Relaxed structures: ZrTiO4

Shear strain was applied to ZrTiO4 between [100] and [010]. The strain is the decrease of the right angle between them, in hundredths of a radian. Indices refer to the conventional cell of the ordered crystal (Pmn21). Only the atoms relaxed in the strained cells.

ZrTiO4 (Pmn21), +2.25% shear strain between [100] and [010], relaxed in PBEsol:
{"group": "P2_1", "cell": {"a": 3.894, "b": 9.273, "c": 6.24, "beta": 91.29}, "sites": [["O", "2a", 0.2474, 0.2452, 0.0134], ["O", "2a", 0.25, 0.9241, 0.2501], ["O", "2a", 0.25, 0.5894, 0.7498], ["O", "2a", 0.2527, 0.2428, 0.4912], ["Ti", "2a", 0.25, 0.1369, 0.2512], ["Zr", "2a", 0.25, 0.3616, 0.7512]]}

ZrTiO4 (Pmn21), +4.5% shear strain between [100] and [010], relaxed in PBEsol:
{"group": "P2_1", "cell": {"a": 3.895, "b": 9.273, "c": 6.241, "beta": 92.58}, "sites": [["O", "2a", 0.2449, 0.2452, 0.0133], ["O", "2a", 0.25, 0.9242, 0.2502], ["O", "2a", 0.25, 0.5893, 0.7498], ["O", "2a", 0.2553, 0.2428, 0.4913], ["Ti", "2a", 0.2499, 0.1369, 0.2512], ["Zr", "2a", 0.2501, 0.3616, 0.7512]]}

ZrTiO4 (Pmn21), +6.75% shear strain between [100] and [010], relaxed in PBEsol:
{"group": "P2_1", "cell": {"a": 3.896, "b": 9.273, "c": 6.243, "beta": 93.87}, "sites": [["O", "2a", 0.2423, 0.2452, 0.0131], ["O", "2a", 0.25, 0.9243, 0.2503], ["O", "2a", 0.25, 0.5892, 0.7499], ["O", "2a", 0.2579, 0.2428, 0.4914], ["Ti", "2a", 0.2499, 0.1369, 0.2512], ["Zr", "2a", 0.2501, 0.3616, 0.7512]]}
